Relaxed structures: Ba2ZrTiO6

A uniaxial stress strained Ba2ZrTiO6 along [001]. Positive strain is tensile. The atoms and the rest of the lattice relaxed, so that the only stress is the imposed one.

Ba2ZrTiO6 (P4/mmm), -2% uniaxial strain along [001], relaxed in r2SCAN (VASP):
{"group": "P4/mmm", "cell": {"a": 5.812, "c": 4.044}, "sites": [["Ba", "2f", 0, 0.5, 0], ["O", "1a", 0, 0, 0], ["O", "1c", 0.5, 0.5, 0], ["O", "4k", 0.2579, 0.2579, 0.5], ["Ti", "1d", 0.5, 0.5, 0.5], ["Zr", "1b", 0, 0, 0.5]]}

Ba2ZrTiO6 (P4/mmm), -2% uniaxial strain along [001], relaxed in PBEsol (VASP):
{"group": "P4/mmm", "cell": {"a": 5.777, "c": 4.02}, "sites": [["Ba", "2f", 0, 0.5, 0], ["O", "1a", 0, 0, 0], ["O", "1c", 0.5, 0.5, 0], ["O", "4k", 0.2579, 0.2579, 0.5], ["Ti", "1d", 0.5, 0.5, 0.5], ["Zr", "1b", 0, 0, 0.5]]}

Ba2ZrTiO6 (P4/mmm), -1% uniaxial strain along [001], relaxed in PBEsol (VASP):
{"group": "P4/mmm", "cell": {"a": 5.763, "c": 4.061}, "sites": [["Ba", "2f", 0, 0.5, 0], ["O", "1a", 0, 0, 0], ["O", "1c", 0.5, 0.5, 0], ["O", "4k", 0.2579, 0.2579, 0.5], ["Ti", "1d", 0.5, 0.5, 0.5], ["Zr", "1b", 0, 0, 0.5]]}

Ba2ZrTiO6 (P4/mmm), +1% uniaxial strain along [001], relaxed in PBEsol (VASP):
{"group": "P4/mmm", "cell": {"a": 5.737, "c": 4.143}, "sites": [["Ba", "2f", 0, 0.5, 0], ["O", "1a", 0, 0, 0], ["O", "1c", 0.5, 0.5, 0], ["O", "4k", 0.258, 0.258, 0.5], ["Ti", "1d", 0.5, 0.5, 0.5], ["Zr", "1b", 0, 0, 0.5]]}

Ba2ZrTiO6 (P4/mmm), +2% uniaxial strain along [001], relaxed in PBEsol (VASP):
{"group": "P4/mmm", "cell": {"a": 5.725, "c": 4.184}, "sites": [["Ba", "2f", 0, 0.5, 0], ["O", "1a", 0, 0, 0], ["O", "1c", 0.5, 0.5, 0], ["O", "4k", 0.2581, 0.2581, 0.5], ["Ti", "1d", 0.5, 0.5, 0.5], ["Zr", "1b", 0, 0, 0.5]]}

Ba2ZrTiO6 (P4/mmm), +2% uniaxial strain along [001], other dimensions held, relaxed in PBEsol (VASP):
{"group": "P4/mmm", "cell": {"a": 5.75, "c": 4.184}, "sites": [["Ba", "2f", 0, 0.5, 0], ["O", "1a", 0, 0, 0], ["O", "1c", 0.5, 0.5, 0], ["O", "4k", 0.258, 0.258, 0.5], ["Ti", "1d", 0.5, 0.5, 0.5], ["Zr", "1b", 0, 0, 0.5]]}
